Crystal record: Hf3Cr (Imm2)

This crystal was derived from Ti3Cr (Imm2) by replacing Ti by Hf.

We optimised the atoms and lattice with plane-wave r2SCAN in our DFT code, keeping the symmetry. We then ran RPA@r2SCAN (VASP) on the result. For comparison we relaxed it with PBEsol (our DFT code) and the machine-learned potential PET-OMat-S.

Computing times, on virtual CPUs of a shared AMD EPYC server
Method | k-points | One run
r2SCAN (our DFT code) | 12×12×12 | 3.7 min on 1 CPU
r2SCAN (VASP) | 12×12×12 | not given
PBEsol (our DFT code) | 12×12×12 | 2.2 min on 1 CPU
r2SCAN+rVV10 (our DFT code) | 12×12×12 | 1.9 min on 1 CPU
HSE06 (our DFT code) | 10×10×10 | 2.3 min on 12 CPUs
RPA@r2SCAN (VASP) | n/a | not given
PET-OMat-S | n/a | under 1 s on 1 CPU
PBEsol+DMFT (w2dynamics) | 10×10×10 | not given
One run is the wall time to compute the 4-atom cell from scratch, at fixed geometry with those k-points, plus any analysis of its bands, orbitals and charges, which differs between methods. The RPA's time for a cell covers about twenty starts of its program, on the primitive cell and several k-meshes, which count as one run. DMFT's k-points and times are for primitive cells, which can have fewer atoms, and one run covers its bands and all the iterations of its loop.

The properties listed below are for a state with no moment on Cr. The RPA's numerical error is about 5 meV per atom in a crystal with a clear gap and 15 in one without, or at times three times that, so it doesn't resolve smaller differences. Its formation energies count from magnetic elements whose own energies can be 0.1 to 0.2 eV per atom off. The density of states is a broadened average over interpolated bands, and can be 20% or more from the value at the Fermi level itself.

Orthorhombic, Imm2 (No. 44), with a = 3.310 Å, b = 9.663 Å, c = 4.847 Å
Hf 2a (0, 0, 0.009), 4d (0, 0.211, 0.513)
Cr 2b (1/2, 0, 0.476)

At 0 K, r2SCAN finds no imaginary vibration at the zone centre. The hybrid HSE06 in our DFT code relaxes the crystal into a higher symmetry, or very nearly so. In r2SCAN it is unstable against its elements.

Formation energy (eV/atom): r2SCAN gives 0.194, PBEsol gives 0.120, RPA@r2SCAN gives 0.129, PET-OMat-S gives 0.123
Volume per atom (Å³): r2SCAN gives 19.38, PBEsol gives 18.75, PET-OMat-S gives 19.55
Bulk modulus (GPa): PBEsol gives 126, PET-OMat-S gives 109
Density of states within 0.4 eV of E_F (states/eV per atom): r2SCAN gives 1.16, PBEsol gives 1.16
Shear modulus (GPa): PBEsol gives 51, PET-OMat-S gives 39
Debye temperature from elasticity (K): PBEsol gives 248, PET-OMat-S gives 218

It has no band gap in r2SCAN, and the states at the Fermi level are mainly Hf d and Cr d. Dynamical mean-field theory (PBEsol+DMFT in w2dynamics; U = 4.5 eV and J = 0.7 eV on Cr d) describes the paramagnet at 600 K. Such results depend on U and J. The paramagnet is a Fermi liquid. It has a mass enhancement of 1.3 and no large unscreened d moment.